Relaxed structures: Y3Au2Ga

In Y3Au2Ga, one Y atom in 12 (next to 4 Au and 4 Ga) was replaced by Ca, Sc or Er. All runs used one cell of 24 atoms, in which the atoms and the lattice relaxed.

Y3Au2Ga (P4/mmm), relaxed in r2SCAN+D3(BJ):
{"group": "P4/mmm", "cell": {"a": 3.556, "c": 10.715}, "sites": [["Au", "2h", 0.5, 0.5, 0.1708], ["Ga", "1d", 0.5, 0.5, 0.5], ["Y", "1a", 0, 0, 0], ["Y", "2g", 0, 0, 0.3341]]}

Ca substituting for Y (next to 4 Au and 4 Ga) in Y3Au2Ga (P4/mmm), 1 in 12, relaxed in r2SCAN:
{"group": "I4mm", "cell": {"a": 7.165, "c": 21.553}, "sites": [["Au", "8c", 0.2405, 0.2405, 0.5838], ["Au", "8c", 0.2484, 0.2484, 0.915], ["Ca", "2a", 0, 0, 0.1641], ["Ga", "8c", 0.2495, 0.2495, 0.7507], ["Y", "2a", 0, 0, 0.0024], ["Y", "2a", 0, 0, 0.3318], ["Y", "2a", 0, 0, 0.4985], ["Y", "2a", 0, 0, 0.6691], ["Y", "2a", 0, 0, 0.836], ["Y", "4b", 0, 0.5, 0.0001], ["Y", "4b", 0, 0.5, 0.1665], ["Y", "4b", 0, 0.5, 0.3334]]}

Ca substituting for Y (next to 4 Au and 4 Ga) in Y3Au2Ga (P4/mmm), 1 in 12, relaxed in PBEsol:
{"group": "I4mm", "cell": {"a": 7.074, "c": 21.405}, "sites": [["Au", "8c", 0.2405, 0.2405, 0.584], ["Au", "8c", 0.2478, 0.2478, 0.915], ["Ca", "2a", 0, 0, 0.1642], ["Ga", "8c", 0.2499, 0.2499, 0.2507], ["Y", "2a", 0, 0, 0.0024], ["Y", "2a", 0, 0, 0.3316], ["Y", "2a", 0, 0, 0.4981], ["Y", "2a", 0, 0, 0.6695], ["Y", "2a", 0, 0, 0.835], ["Y", "4b", 0, 0.5, 0], ["Y", "4b", 0, 0.5, 0.1669], ["Y", "4b", 0, 0.5, 0.333]]}

Ca substituting for Y (next to 4 Au and 4 Ga) in Y3Au2Ga (P4/mmm), 1 in 12, relaxed in r2SCAN+D3(BJ):
{"group": "I4mm", "cell": {"a": 7.117, "c": 21.441}, "sites": [["Au", "8c", 0.2413, 0.2413, 0.5841], ["Au", "8c", 0.2485, 0.2485, 0.915], ["Ca", "2a", 0, 0, 0.1643], ["Ga", "8c", 0.2498, 0.2498, 0.7506], ["Y", "2a", 0, 0, 0.0024], ["Y", "2a", 0, 0, 0.3315], ["Y", "2a", 0, 0, 0.4985], ["Y", "2a", 0, 0, 0.6693], ["Y", "2a", 0, 0, 0.8355], ["Y", "4b", 0, 0.5, 0], ["Y", "4b", 0, 0.5, 0.1668], ["Y", "4b", 0, 0.5, 0.333]]}

Ca substituting for Y (next to 4 Au and 4 Ga) in Y3Au2Ga (P4/mmm), 1 in 12, relaxed in HSE06:
{"group": "I4mm", "cell": {"a": 7.197, "c": 21.566}, "sites": [["Au", "8c", 0.2384, 0.2384, 0.584], ["Au", "8c", 0.2475, 0.2475, 0.9146], ["Ca", "2a", 0, 0, 0.1636], ["Ga", "8c", 0.2499, 0.2499, 0.7508], ["Y", "2a", 0, 0, 0.002], ["Y", "2a", 0, 0, 0.3325], ["Y", "2a", 0, 0, 0.4985], ["Y", "2a", 0, 0, 0.6691], ["Y", "2a", 0, 0, 0.8361], ["Y", "4b", 0, 0.5, 0.0001], ["Y", "4b", 0, 0.5, 0.1663], ["Y", "4b", 0, 0.5, 0.3338]]}

Sc substituting for Y (next to 4 Au and 4 Ga) in Y3Au2Ga (P4/mmm), 1 in 12, relaxed in r2SCAN:
{"group": "I4mm", "cell": {"a": 7.131, "c": 21.386}, "sites": [["Au", "8c", 0.2338, 0.2338, 0.0888], ["Au", "8c", 0.2468, 0.2468, 0.4146], ["Ga", "8c", 0.2455, 0.2455, 0.2475], ["Sc", "2a", 0, 0, 0.168], ["Y", "2a", 0, 0, 0.3315], ["Y", "2a", 0, 0, 0.5013], ["Y", "2a", 0, 0, 0.6636], ["Y", "2a", 0, 0, 0.8295], ["Y", "2a", 0, 0, 0.9987], ["Y", "4b", 0, 0.5, 0.0014], ["Y", "4b", 0, 0.5, 0.1672], ["Y", "4b", 0, 0.5, 0.3334]]}

Sc substituting for Y (next to 4 Au and 4 Ga) in Y3Au2Ga (P4/mmm), 1 in 12, relaxed in PBEsol:
{"group": "I4mm", "cell": {"a": 7.044, "c": 21.247}, "sites": [["Au", "8c", 0.2321, 0.2321, 0.0891], ["Au", "8c", 0.2446, 0.2446, 0.4145], ["Ga", "8c", 0.2471, 0.2471, 0.2475], ["Sc", "2a", 0, 0, 0.1691], ["Y", "2a", 0, 0, 0.3306], ["Y", "2a", 0, 0, 0.5015], ["Y", "2a", 0, 0, 0.6629], ["Y", "2a", 0, 0, 0.8299], ["Y", "2a", 0, 0, 0.998], ["Y", "4b", 0, 0.5, 0.0015], ["Y", "4b", 0, 0.5, 0.1673], ["Y", "4b", 0, 0.5, 0.3332]]}

Sc substituting for Y (next to 4 Au and 4 Ga) in Y3Au2Ga (P4/mmm), 1 in 12, relaxed in r2SCAN+D3(BJ):
{"group": "I4mm", "cell": {"a": 7.085, "c": 21.279}, "sites": [["Au", "8c", 0.234, 0.234, 0.0887], ["Au", "8c", 0.2468, 0.2468, 0.4146], ["Ga", "8c", 0.2455, 0.2455, 0.2475], ["Sc", "2a", 0, 0, 0.1683], ["Y", "2a", 0, 0, 0.3315], ["Y", "2a", 0, 0, 0.5017], ["Y", "2a", 0, 0, 0.6638], ["Y", "2a", 0, 0, 0.8293], ["Y", "2a", 0, 0, 0.9985], ["Y", "4b", 0, 0.5, 0.0014], ["Y", "4b", 0, 0.5, 0.1673], ["Y", "4b", 0, 0.5, 0.3331]]}

Sc substituting for Y (next to 4 Au and 4 Ga) in Y3Au2Ga (P4/mmm), 1 in 12, relaxed in HSE06:
{"group": "I4mm", "cell": {"a": 7.163, "c": 21.352}, "sites": [["Au", "8c", 0.2329, 0.2329, 0.0894], ["Au", "8c", 0.2469, 0.2469, 0.414], ["Ga", "8c", 0.2455, 0.2455, 0.2474], ["Sc", "2a", 0, 0, 0.168], ["Y", "2a", 0, 0, 0.3316], ["Y", "2a", 0, 0, 0.5011], ["Y", "2a", 0, 0, 0.6637], ["Y", "2a", 0, 0, 0.8295], ["Y", "2a", 0, 0, 0.9991], ["Y", "4b", 0, 0.5, 0.0016], ["Y", "4b", 0, 0.5, 0.167], ["Y", "4b", 0, 0.5, 0.3333]]}
